WRu3Co2 (P-6m2)

WRu3Co2 was modelled from MoRu3Co2 (P-6m2; itself made from Ru by substitution) by replacing Mo by W.

Our DFT code relaxed the cell in r2SCAN, with our DFT code's soft PAW datasets, plane waves to 500 eV, Gaussian smearing of 0.1 eV. A copy was also relaxed with the hybrid HSE06 (our DFT code) and PBEsol (our DFT code).

Computing times, on virtual CPUs of a shared AMD EPYC server
Method | k-points | One run
r2SCAN (our DFT code) | 15×15×3 | 1.9 min on 1 CPU
PBEsol (our DFT code) | 15×15×3 | 65 s on 1 CPU
r2SCAN+rVV10 (our DFT code) | 15×15×3 | 70 s on 1 CPU
rMS-RPBEl (VASP) | 15×15×3 | not given
HISS (our DFT code) | 12×12×3 | 70 s on 8 CPUs
HSE06 (our DFT code) | 12×12×3 | 80 s on 8 CPUs
PBEsol+DMFT (w2dynamics) | 24×24×4 | not given
One run is the wall time to compute the 6-atom cell from scratch, at fixed geometry with those k-points, plus any analysis of its bands, orbitals and charges, which differs between methods. DMFT's k-points and times are for primitive cells, which can have fewer atoms, and one run covers its bands and all the iterations of its loop.

r2SCAN tends to overstate a metal's moments. HSE06 tends to make a metal's bands too wide and its moments too large, so a GGA is often nearer to measurement. The density of states is a broadened average over interpolated bands, and can be 20% or more from the value at the Fermi level itself. The spins were started parallel, and another order may lie lower.

Property | Method and value
Formation energy (eV/atom) | r2SCAN gives 0.212, PBEsol gives 0.167
Spin moment per atom (μB) | r2SCAN gives 0.63, HSE06 gives 1.06, PBEsol gives 0.38
Volume per atom (Å³) | r2SCAN gives 13.20, PBEsol gives 12.87
Bulk modulus (GPa) | PBEsol gives 295
Density of states at E_F (states/eV per atom) | r2SCAN gives 1.02, HSE06 gives 0.59, PBEsol gives 1.06

It has no band gap in r2SCAN, and the states at the Fermi level are mainly Ru d and Co d. It has none in HISS or HSE06 either. Dynamical mean-field theory (PBEsol+DMFT in w2dynamics; U = 7.3 eV and J = 0.88 eV on Co d; U = 4.7 eV and J = 0.62 eV on Ru d) describes the paramagnet at 600 K. Such results depend on U and J. The paramagnet is a Fermi liquid. It has a mass enhancement of 1.7 and no large unscreened d moment.

At 0 K, r2SCAN finds no imaginary vibration at the zone centre, though HSE06 finds it unstable, with imaginary vibration at the zone centre (down to 78i cm⁻¹). In r2SCAN it is unstable against its elements.

The crystal is hexagonal (P-6m2). Its primitive cell in JSON:
{"lattice_angstrom": [[2.6992, 0.0, 0.0], [-1.3496, 2.3376, 0.0], [0.0, 0.0, 12.5539]], "species": ["Co", "Co", "W", "Ru", "Ru", "Ru"], "fractional": [[0.0, 0.0, 0.6601], [0.0, 0.0, 0.3399], [0.0, 0.0, 0.0], [0.3333, 0.6667, 0.8238], [0.3333, 0.6667, 0.1762], [0.3333, 0.6667, 0.5]]}